Crystal record: Ca3Mn2FeGe6 (Immm)

The starting structure is that of ZrMnSi2 (Immm), with the Mn on one of its sites replaced by Fe, Zr replaced by Ca, and Si replaced by Ge.

Method
VASP relaxed the atoms and the lattice in PBE, with PBE PAW potentials (Ca_pv, Mn_pv, Fe_pv, Ge_d), a 520 eV cutoff, Gaussian smearing of 0.1 eV and 5×5×5 k-points along the computed cell's own vectors. The spins are collinear and spin–orbit coupling is left out, so no moment has an orbital part. An atom's moment is the part within a sphere round it, so the atoms' moments needn't add up to the cell's. In a test, such moments on V to Ni lay typically 0.2 to 0.4 μB from measured ordered moments. In a test, a search of spin orders like the one below ended with antiparallel spins for three in four known antiferromagnets, and with parallel ones for seven in eight ferromagnets.

Computing times, on virtual CPUs of a shared Intel Xeon server
Method | k-points | Work | Runs | Total CPU time
PBE (VASP) | 5×5×5 | 1 cell of 24 atoms, relaxed | 4 | 52 h
A total includes any relaxation, mostly from another method's geometry, and further runs for band edges, spin states, other properties or references, whose cells and meshes can differ.

The PBE formation energy is against the pure elements, each relaxed by the same method, and has no fitted corrections. In a test on known compounds, such values lay typically 0.05 eV per atom from measured enthalpies, and over 0.18 in one case of ten. It doesn't show whether the crystal is stable against other compounds.

Structure
The crystal is orthorhombic, Immm (No. 71), with a = 5.528 Å, b = 8.280 Å, c = 19.097 Å. These and the sites are of the conventional cell, and the computed one has 24 atoms.

Element | Site | Position | Spin moment in PBE (μB)
Ca | 8l | 0, 0.2503, 0.0921 | 0.00
Ca | 4i | 0, 0, 0.3616 | −0.02
Mn | 8k | 1/4, 1/4, 1/4 | 2.64
Fe | 4h | 1/2, 0.2484, 0 | −1.16
Ge | 4e | 0.2607, 0, 0 | 0.02
Ge | 4f | 0.2478, 0, 1/2 | 0.04
Ge | 4i | 0, 0, 0.2069 | −0.07
Ge | 4j | 0, 1/2, 0.2133 | −0.10
Ge | 8l | 0, 0.3493, 0.3612 | −0.03

Results
Net spin moment of the 24-atom cell: PBE gives 8.18 μB
Formation energy: PBE gives −0.292 eV/atom
Volume: PBE gives 18.21 Å³ per atom

In PBE the state given has antiparallel spins that don't cancel, and no gap or one of under 0.1 eV. Its spins started with sizes of 4 μB on Mn and 3 μB on Fe. The crystal was first relaxed from a start with parallel spins, and two other patterns of signs were then tried at that geometry. The first state is the one given. The nearest other had antiparallel spins that cancel, and lay 12 meV per atom of Fe or Mn above it. An order that wasn't tried may lie lower. The relaxation kept the symmetry of the atoms and their starting spins. Any distortions of under 0.02 Å were then averaged out.